Relaxed structures: Pb4SSe2Te

In Pb4SSe2Te, every Pb atom was replaced by Zn or Cd. Each began in the structure of Pb4SSe2Te, and the atoms and the lattice relaxed within its symmetry.

Pb4SSe2Te (R3m), relaxed in r2SCAN (our DFT code):
{"group": "R3m", "cell": {"a": 4.395, "c": 43.01}, "sites": [["Pb", "3a", 0, 0, 0.0061], ["Pb", "3a", 0, 0, 0.2467], ["Pb", "3a", 0, 0, 0.4979], ["Pb", "3a", 0, 0, 0.7488], ["S", "3a", 0, 0, 0.3776], ["Se", "3a", 0, 0, 0.1237], ["Se", "3a", 0, 0, 0.8726], ["Te", "3a", 0, 0, 0.6266]]}

Pb4SSe2Te (R3m), relaxed in PBEsol (our DFT code):
{"group": "R3m", "cell": {"a": 4.339, "c": 42.476}, "sites": [["Pb", "3a", 0, 0, 0.0064], ["Pb", "3a", 0, 0, 0.2467], ["Pb", "3a", 0, 0, 0.4979], ["Pb", "3a", 0, 0, 0.7488], ["S", "3a", 0, 0, 0.3776], ["Se", "3a", 0, 0, 0.1235], ["Se", "3a", 0, 0, 0.8726], ["Te", "3a", 0, 0, 0.6266]]}

Pb4SSe2Te (R3m), relaxed in LDA (CP2K):
{"group": "R3m", "cell": {"a": 4.274, "c": 41.788}, "sites": [["Pb", "3a", 0, 0, 0.2512], ["Pb", "3a", 0, 0, 0.5023], ["Pb", "3a", 0, 0, 0.7535], ["Pb", "3a", 0, 0, 0.9937], ["S", "3a", 0, 0, 0.6222], ["Se", "3a", 0, 0, 0.1274], ["Se", "3a", 0, 0, 0.8763], ["Te", "3a", 0, 0, 0.3733]]}

Zn4SSe2Te (R3m), unstable to distortion according to a learned potential, relaxed in PBEsol (our DFT code):
{"group": "R3m", "cell": {"a": 3.718, "c": 37.52}, "sites": [["S", "3a", 0, 0, 0.6224], ["Se", "3a", 0, 0, 0.128], ["Se", "3a", 0, 0, 0.8767], ["Te", "3a", 0, 0, 0.3737], ["Zn", "3a", 0, 0, 0.2497], ["Zn", "3a", 0, 0, 0.5033], ["Zn", "3a", 0, 0, 0.7562], ["Zn", "3a", 0, 0, 0.9901]]}

Zn4SSe2Te (R3m), unstable to distortion according to a learned potential, relaxed in HSE06 (our DFT code):
{"group": "R3m", "cell": {"a": 3.774, "c": 37.764}, "sites": [["S", "3a", 0, 0, 0.6226], ["Se", "3a", 0, 0, 0.128], ["Se", "3a", 0, 0, 0.8768], ["Te", "3a", 0, 0, 0.3738], ["Zn", "3a", 0, 0, 0.2497], ["Zn", "3a", 0, 0, 0.5027], ["Zn", "3a", 0, 0, 0.7554], ["Zn", "3a", 0, 0, 0.991]]}

Zn4SSe2Te (R3m), unstable to distortion according to a learned potential, relaxed in LDA (CP2K):
{"group": "R3m", "cell": {"a": 3.695, "c": 37.266}, "sites": [["S", "3a", 0, 0, 0.6224], ["Se", "3a", 0, 0, 0.1281], ["Se", "3a", 0, 0, 0.8768], ["Te", "3a", 0, 0, 0.3737], ["Zn", "3a", 0, 0, 0.2496], ["Zn", "3a", 0, 0, 0.5033], ["Zn", "3a", 0, 0, 0.7563], ["Zn", "3a", 0, 0, 0.9898]]}

Cd4SSe2Te (R3m), unstable to distortion according to a learned potential, relaxed in PBEsol (our DFT code):
{"group": "R3m", "cell": {"a": 3.981, "c": 39.76}, "sites": [["Cd", "3a", 0, 0, 0.0078], ["Cd", "3a", 0, 0, 0.2455], ["Cd", "3a", 0, 0, 0.4973], ["Cd", "3a", 0, 0, 0.7496], ["S", "3a", 0, 0, 0.3777], ["Se", "3a", 0, 0, 0.1234], ["Se", "3a", 0, 0, 0.8722], ["Te", "3a", 0, 0, 0.6265]]}

Cd4SSe2Te (R3m), unstable to distortion according to a learned potential, relaxed in HSE06 (our DFT code):
{"group": "R3m", "cell": {"a": 4.042, "c": 39.859}, "sites": [["Cd", "3a", 0, 0, 0.2506], ["Cd", "3a", 0, 0, 0.5023], ["Cd", "3a", 0, 0, 0.7537], ["Cd", "3a", 0, 0, 0.9933], ["S", "3a", 0, 0, 0.6223], ["Se", "3a", 0, 0, 0.1277], ["Se", "3a", 0, 0, 0.8765], ["Te", "3a", 0, 0, 0.3735]]}

Cd4SSe2Te (R3m), unstable to distortion according to a learned potential, relaxed in LDA (CP2K):
{"group": "R3m", "cell": {"a": 3.964, "c": 39.557}, "sites": [["Cd", "3a", 0, 0, 0.0077], ["Cd", "3a", 0, 0, 0.2453], ["Cd", "3a", 0, 0, 0.4973], ["Cd", "3a", 0, 0, 0.7499], ["S", "3a", 0, 0, 0.3777], ["Se", "3a", 0, 0, 0.1235], ["Se", "3a", 0, 0, 0.8722], ["Te", "3a", 0, 0, 0.6264]]}
